Crystal record: MgHf2Ti (Pmm2)

MgHf2Ti was built from MgHf2Zr (Pmm2; itself made from HfZr by substitution) by replacing Zr by Ti.

Method
We optimised the atoms and lattice with plane-wave PBEsol in VASP, keeping the symmetry. For comparison we relaxed it with the machine-learned potential SevenNet-0.

Computing times, on virtual CPUs of a shared server
Method | k-points | One run
PBEsol (VASP) | 11×2×6 | 4.9 min on 6 CPUs
SevenNet-0 | n/a | under 1 s on 1 CPU
One run is the wall time to compute the 12-atom cell from scratch, at fixed geometry with those k-points, plus any analysis of its bands, orbitals and charges, which differs between methods.

The density of states is a broadened average over interpolated bands, and can be 20% or more from the value at the Fermi level itself.

Properties
Formation energy (eV/atom): PBEsol gives 0.152, SevenNet-0 gives 0.120
Volume per atom (Å³): PBEsol gives 20.12, SevenNet-0 gives 21.00
Bulk modulus (GPa): SevenNet-0 gives 87
Density of states within 0.4 eV of E_F (states/eV per atom): PBEsol gives 1.16

It has no band gap in PBEsol, and the states at the Fermi level are mainly Hf d and Ti d.

Stability
At 0 K, SevenNet-0 finds no imaginary vibration in a supercell of 48 atoms. In PBEsol it is unstable against its elements.

Structure
The crystal is orthorhombic (Pmm2). Its primitive cell in fractional coordinates:
a, b, c = 3.009, 14.861, 5.4 Å; α, β, γ = 90°, 90°, 90°
Mg 0 0.6651 0.0077
Mg 0 0.3349 0.0077
Mg 0.5 0 0.5135
Ti 0 0 0.9941
Ti 0.5 0.6718 0.4925
Ti 0.5 0.3282 0.4925
Hf 0.5 0.5 0.8115
Hf 0.5 0.1667 0.8362
Hf 0.5 0.8333 0.8362
Hf 0 0.5 0.3389
Hf 0 0.167 0.3346
Hf 0 0.833 0.3346